Trigonal Cu6Pb from first principles

Cu6Pb was built from Ag6Sn (R-3m) by replacing Ag by Cu, then replacing Sn by Pb.

Method
The geometry is from r2SCAN (VASP, 500 eV cutoff) under symmetry constraints. Values from the machine-learned potential PET-MAD-S 1.6 and SG4 (VASP) follow a separate relaxation.

Computing times, on virtual CPUs of a shared AMD EPYC server
Method | k-points | One run
r2SCAN (VASP) | 10×10×10 | not given
r2SCAN (GPAW) | 10×10×10 | 6.6 min on 8 CPUs
SG4 (VASP) | 10×10×10 | not given
PET-MAD-S 1.6 | n/a | under 1 s on 1 CPU
One run is the wall time to compute the 7-atom cell from scratch, at fixed geometry with those k-points, plus any analysis of its bands, orbitals and charges, which differs between methods.

SG4 is a GGA for solids, built on the semiclassical atom's expansion to fourth order. The density of states is a broadened average over interpolated bands, and can be 20% or more from the value at the Fermi level itself.

Structure
The crystal is trigonal (R-3m). Its primitive cell in extended XYZ format, in Å:
7
Lattice="2.0546 3.5587 0 -2.0546 3.5587 0 0 -2.3724 6.657" pbc="T T T"
Cu 0 0 2.836
Cu 0 4.745 3.821
Cu 0 0 5.241
Cu 0 4.745 1.416
Cu 0 2.372 2.118
Cu 0 2.372 4.539
Pb 0 0 0

Stability
At 0 K, PET-MAD-S 1.6 finds almost no stiffness against one strain. In r2SCAN it is unstable against its elements.

Properties
Method | Formation energy (eV/atom) | Volume per atom (Å³) | Density of states at E_F (states/eV per atom)
r2SCAN | 0.162 | 13.91 | 0.29
PET-MAD-S 1.6 | 0.165 | 13.96 | n/a
SG4 | 0.156 | 13.57 | 0.29

It has no band gap in r2SCAN. The tight-binding model GFN1-xTB disagrees on the volume per atom, giving 15.86 Å³.